Crystal record: CsRbGa6 (Cm)

The starting structure is that of RbGa3 (I-4m2), with half of the Rb replaced by Cs in one ordered arrangement.

The geometry is from PBEsol (GPAW, 400 eV cutoff) under symmetry constraints. Single-point runs followed with the hybrid PBE0@PBE (GPAW). Values from the machine-learned potential SevenNet-l3i5 follow a separate relaxation.

Computing times, on virtual CPUs of a shared server
Method | k-points | One run
PBEsol (GPAW) | 4×4×2 | 2.7 min on 4 CPUs
r2SCAN (GPAW) | 4×4×2 | 9.2 min on 4 CPUs
PBE0@PBE (GPAW) | 2×2×1 | 78 s on 4 CPUs
SevenNet-l3i5 | n/a | under 1 s on 1 CPU
One run is the wall time to compute the 24-atom cell from scratch, at fixed geometry with those k-points, plus any analysis of its bands, orbitals and charges, which differs between methods.

The PBE0@PBE k-mesh misses a band edge, which was reached by a step of 0.38 eV along the PBEsol bands. A review of the runs doubts the band gap from PBEsol (GPAW), r2SCAN (GPAW) and PBE0@PBE (GPAW), as the k-points may have missed a band edge, or a crossing of bands. A review of the runs doubts the band gap from PBE0@PBE (GPAW), as the step to a band edge, which was taken from another method's bands, may not hold here.

The crystal is monoclinic (Cm). Its primitive cell in POSCAR format:
CsRbGa6
1.0
-3.1687 8.1641 -0.0002
3.1687 8.1641 -0.0002
0 -4.9224 -11.6826
Ga Rb Cs
18 3 3
Direct
0.4995 0.4995 0.7489
0.7788 0.7788 0.7856
0.0144 0.432 0.612
0.432 0.0144 0.612
0.7776 0.7776 0.9927
0.6105 0.6105 0.6534
0.0861 0.6944 0.6952
0.6944 0.0861 0.6952
0.6087 0.6087 0.9561
0.4989 0.4989 0.2502
0.7764 0.7764 0.284
0.0128 0.43 0.1103
0.43 0.0128 0.1103
0.7776 0.7776 0.493
0.6082 0.6082 0.1513
0.0847 0.6934 0.1945
0.6934 0.0847 0.1945
0.6099 0.6099 0.4579
0.9995 0.9995 0.9999
0.3741 0.3741 0.9369
0.3739 0.3739 0.4371
0.1293 0.1293 0.8151
0.9998 0.9998 0.4997
0.1295 0.1295 0.3143

Property | Method and value
Band gap (eV) | PBEsol gives 0.23, PBE0@PBE gives 1.10
Formation energy (eV/atom) | PBEsol gives −0.185, SevenNet-l3i5 gives −0.157
Volume per atom (Å³) | PBEsol gives 25.19, SevenNet-l3i5 gives 26.47
Bulk modulus (GPa) | SevenNet-l3i5 gives 28

At 0 K, SevenNet-l3i5 finds no imaginary vibration at the zone centre.